Relaxed structures: CdZnTe2

In CdZnTe2, every Cd atom was replaced by Mg or Hg. Each began in the structure of CdZnTe2, and the atoms and the lattice relaxed within its symmetry.

CdZnTe2 (R3m), relaxed in LDA (VASP):
{"group": "R3m", "cell": {"a": 4.386, "c": 21.64}, "sites": [["Cd", "3a", 0, 0, 0.7483], ["Te", "3a", 0, 0, 0.1306], ["Te", "3a", 0, 0, 0.6203], ["Zn", "3a", 0, 0, 0.2508]]}

MgZnTe2 (R3m), relaxed in LDA (VASP):
{"group": "R3m", "cell": {"a": 4.361, "c": 21.644}, "sites": [["Mg", "3a", 0, 0, 0.749], ["Te", "3a", 0, 0, 0.1298], ["Te", "3a", 0, 0, 0.6211], ["Zn", "3a", 0, 0, 0.2501]]}

HgZnTe2 (R3m), held on the lattice of CdZnTe2, relaxed in LDA (VASP):
{"group": "R3m", "cell": {"a": 4.386, "c": 21.639}, "sites": [["Hg", "3a", 0, 0, 0.2523], ["Te", "3a", 0, 0, 0.38], ["Te", "3a", 0, 0, 0.8688], ["Zn", "3a", 0, 0, 0.7489]]}
